Relaxed structures: Ge2Bi3SbTe8

One point defect at a time was put into Ge2Bi3SbTe8: Ge-on-Te antisite (site 8 of 8); Te-on-Bi antisite (site 1 of 3). The perfect cell has 28 atoms. Its lattice was held, and the atoms relaxed.

Ge2Bi3SbTe8 (P1), relaxed in r2SCAN+rVV10:
28
Lattice="0 8.6237 0 0.6638 -4.3119 -7.4542 -14.009 -2.1559 0.0279" pbc="T T T"
Te -7.954 -2.155 -6.892
Te -7.954 2.156 -6.892
Te -1.078 -2.159 -6.354
Te -1.078 2.152 -6.354
Sb -9.718 -4.307 -5.834
Sb -9.718 0.005 -5.834
Bi -3.295 -0.001 -5.303
Bi -3.295 4.311 -5.303
Te -11.885 -2.156 -4.808
Te -11.885 2.156 -4.808
Te -5.125 -2.159 -4.201
Te -5.125 2.153 -4.201
Ge -13.59 0.004 -3.684
Ge -13.59 4.316 -3.684
Te -8.255 -0.001 -3.278
Te -8.255 4.311 -3.278
Te -1.406 -0.002 -2.633
Te -1.406 4.31 -2.633
Bi -10.114 -2.154 -2.139
Bi -10.114 2.158 -2.139
Bi -3.584 2.156 -1.568
Bi -3.584 6.468 -1.568
Te -12.244 -0.002 -1.058
Te -12.244 4.31 -1.058
Te -5.463 -0.002 -0.491
Te -5.463 4.31 -0.491
Ge -0.038 0.002 -0.014
Ge -0.038 4.314 -0.014

A neutral Ge-on-Te antisite (site 8 of 8) in Ge2Bi3SbTe8 (P1), 28-atom cell, relaxed in r2SCAN+rVV10:
28
Lattice="0 8.6237 0 0.6638 -4.3119 -7.4542 -14.009 -2.1559 0.0279" pbc="T T T"
Te -7.993 -2.145 -6.866
Te -7.994 2.128 -6.867
Sb -9.92 0 -6.255
Te -1.08 2.17 -6.263
Te -1.08 -2.151 -6.236
Sb -9.733 -4.319 -5.863
Bi -3.198 -0.018 -5.262
Bi -3.254 4.347 -5.277
Te -11.913 -2.165 -4.77
Te -11.918 2.165 -4.772
Te -5.135 -2.134 -4.101
Te -5.127 2.159 -4.111
Ge -13.57 -4.298 -3.821
Ge -13.65 0.002 -3.727
Te -8.375 -0.011 -3.388
Te -8.23 4.299 -3.24
Te -1.391 -0.007 -2.502
Te -1.4 4.324 -2.506
Bi -10.108 -2.184 -2.218
Bi -10.115 2.153 -2.216
Bi -3.594 2.169 -1.559
Bi -3.653 6.477 -1.503
Ge -12.296 4.298 -1.087
Te -12.256 -0.001 -0.977
Te -5.509 0.021 -0.372
Te -5.473 4.307 -0.352
Ge -13.785 2.345 -0.178
Ge -13.765 6.253 -0.169

A neutral Te-on-Bi antisite (site 1 of 3) in Ge2Bi3SbTe8 (P1), 28-atom cell, relaxed in r2SCAN+rVV10:
28
Lattice="0 8.6237 0 0.6638 -4.3119 -7.4542 -14.009 -2.1559 0.0279" pbc="T T T"
Te -7.975 -2.156 -6.88
Te -7.978 2.16 -6.858
Te -1.114 -2.179 -6.337
Te -1.1 2.179 -6.318
Sb -9.74 -4.315 -5.839
Sb -9.775 0.003 -5.824
Bi -3.18 0.001 -5.322
Te -3.27 4.298 -5.255
Te -11.884 -2.148 -4.751
Te -11.903 2.153 -4.805
Te -5.038 -2.263 -4.263
Te -5.045 2.264 -4.272
Ge -13.619 0.001 -3.689
Ge -13.664 4.305 -3.64
Te -8.202 -0.005 -3.31
Te -8.236 4.318 -3.248
Te -1.41 -0.002 -2.612
Te -1.37 4.313 -2.517
Bi -10.1 -2.156 -2.156
Bi -10.045 2.157 -2.144
Bi -3.635 6.492 -1.563
Bi -3.652 2.13 -1.55
Te -12.238 0.009 -1.011
Te -12.244 4.303 -1.049
Te -5.62 0.001 -0.821
Te -5.469 4.316 -0.45
Ge -13.952 -2.145 0.026
Ge -0.045 4.303 -0.028
